Relaxed structures: Ta2Nb5Pd

In Ta2Nb5Pd, a fraction x of the Ta atoms was replaced by Ti. Every composition used one cell of 16 atoms with 4 of these sites, and the atoms and the lattice relaxed.

Ta2Nb5Pd (I4/mmm), relaxed in r2SCAN (VASP):
{"group": "I4/mmm", "cell": {"a": 6.549, "c": 6.526}, "sites": [["Nb", "2a", 0, 0, 0], ["Nb", "8f", 0.25, 0.25, 0.25], ["Pd", "2b", 0, 0, 0.5], ["Ta", "4c", 0, 0.5, 0]]}

Ta2Nb5Pd (I4/mmm), relaxed in PBEsol (GPAW):
{"group": "I4/mmm", "cell": {"a": 6.491, "c": 6.477}, "sites": [["Nb", "2a", 0, 0, 0], ["Nb", "8f", 0.25, 0.25, 0.25], ["Pd", "2b", 0, 0, 0.5], ["Ta", "4c", 0, 0.5, 0]]}

Ta3TiNb10Pd2 (Pmmm), relaxed in PBEsol (GPAW):
{"group": "Pmmm", "cell": {"a": 6.458, "b": 6.474, "c": 6.492}, "sites": [["Nb", "8A", 0.25, 0.25, 0.2503], ["Nb", "1a", 0, 0, 0], ["Nb", "1h", 0.5, 0.5, 0.5], ["Pd", "1b", 0.5, 0, 0], ["Pd", "1g", 0, 0.5, 0.5], ["Ta", "1c", 0, 0, 0.5], ["Ta", "1d", 0.5, 0, 0.5], ["Ta", "1f", 0.5, 0.5, 0], ["Ti", "1e", 0, 0.5, 0]]}

TaTiNb5Pd (Immm), relaxed in PBEsol (GPAW):
{"group": "Immm", "cell": {"a": 6.432, "b": 6.45, "c": 6.502}, "sites": [["Nb", "2a", 0, 0, 0], ["Nb", "8k", 0.25, 0.25, 0.25], ["Pd", "2b", 0, 0.5, 0.5], ["Ta", "2c", 0, 0, 0.5], ["Ti", "2d", 0, 0.5, 0]]}

TaTi3Nb10Pd2 (Pmmm), relaxed in PBEsol (GPAW):
{"group": "Pmmm", "cell": {"a": 6.391, "b": 6.462, "c": 6.49}, "sites": [["Nb", "8A", 0.2497, 0.2504, 0.2503], ["Nb", "1a", 0, 0, 0], ["Nb", "1h", 0.5, 0.5, 0.5], ["Pd", "1b", 0.5, 0, 0], ["Pd", "1g", 0, 0.5, 0.5], ["Ta", "1f", 0.5, 0.5, 0], ["Ti", "1c", 0, 0, 0.5], ["Ti", "1d", 0.5, 0, 0.5], ["Ti", "1e", 0, 0.5, 0]]}

Ti2Nb5Pd (I4/mmm), relaxed in r2SCAN (VASP):
{"group": "I4/mmm", "cell": {"a": 6.599, "c": 6.303}, "sites": [["Nb", "2a", 0, 0, 0], ["Nb", "8f", 0.25, 0.25, 0.25], ["Pd", "2b", 0, 0, 0.5], ["Ti", "4c", 0, 0.5, 0]]}

Ti2Nb5Pd (I4/mmm), relaxed in PBEsol (GPAW):
{"group": "I4/mmm", "cell": {"a": 6.495, "c": 6.313}, "sites": [["Nb", "2a", 0, 0, 0], ["Nb", "8f", 0.25, 0.25, 0.25], ["Pd", "2b", 0, 0, 0.5], ["Ti", "4c", 0, 0.5, 0]]}
